Computed properties of Nb2CrFeRu2 (C2/m)

This crystal was derived from Nb2CrFe3 (R-3m) by replacing 66.7% of the Fe by Ru in an ordered pattern.

VASP relaxed the cell in PBEsol, with PBE PAW potentials (Cr_pv, Fe, Nb_sv, Ru_pv), a 500 eV cutoff, Gaussian smearing of 0.1 eV. A copy was also relaxed with the machine-learned potential PET-OMat-S.

Computing times, on virtual CPUs of a shared Intel Xeon server
Method | k-points | One run
PBEsol (VASP) | 10×10×10 | not given
r2SCAN (VASP) | 10×10×10 | not given
SCAN+rVV10 (VASP) | 10×10×10 | not given
PET-OMat-S | n/a | under 1 s on 1 CPU
PBEsol+DMFT (w2dynamics) | 8×8×8 | 16 min on 16 CPUs
One run is the wall time to compute the 6-atom cell from scratch, at fixed geometry with those k-points, plus any analysis of its bands, orbitals and charges, which differs between methods. DMFT's k-points and times are for primitive cells, which can have fewer atoms, and one run covers its bands and all the iterations of its loop.

The density of states is a broadened average over interpolated bands, and can be 20% or more from the value at the Fermi level itself. The spins were started parallel, and another order may lie lower.

Property | PBEsol | PET-OMat-S
Formation energy (eV/atom) | −0.129 | −0.091
Spin moment per atom (μB) | 0.17 | n/a
Volume per atom (Å³) | 14.06 | 14.56
Bulk modulus (GPa) | n/a | 201
Density of states within 0.4 eV of E_F (states/eV per atom) | 1.11 | n/a

It has no band gap in PBEsol, and the states at the Fermi level are mainly Nb d, Fe d and Ru d. Dynamical mean-field theory (PBEsol+DMFT in w2dynamics; U = 4.5 eV and J = 0.7 eV on Cr d; U = 6.6 eV and J = 0.82 eV on Fe d; U = 3 eV and J = 0.48 eV on Nb d; U = 4.7 eV and J = 0.62 eV on Ru d) describes the paramagnet at 600 K. Such results depend on U and J. The paramagnet is a Fermi liquid. It has a mass enhancement of 1.4 and unscreened d moments of up to 0.7 μB.

At 0 K, PET-OMat-S finds no imaginary vibration in a supercell of 48 atoms. Its PBEsol energy of mixing from Nb2CrFe3 and Nb2CrRu3 in the R-3m structure is −5 meV/atom.

The crystal is monoclinic (C2/m). Its primitive cell in extended XYZ format, in Å:
6
Lattice="2.506 1.505 3.8784 -2.4554 1.4176 3.8782 -0.0504 -2.9227 3.8784" pbc="T T T"
Cr 0 0 0
Ru -0.025 -1.461 1.939
Ru 1.253 0.753 1.939
Fe -1.228 0.709 1.939
Nb -0.023 0.013 4.351
Nb 0.023 -0.013 7.284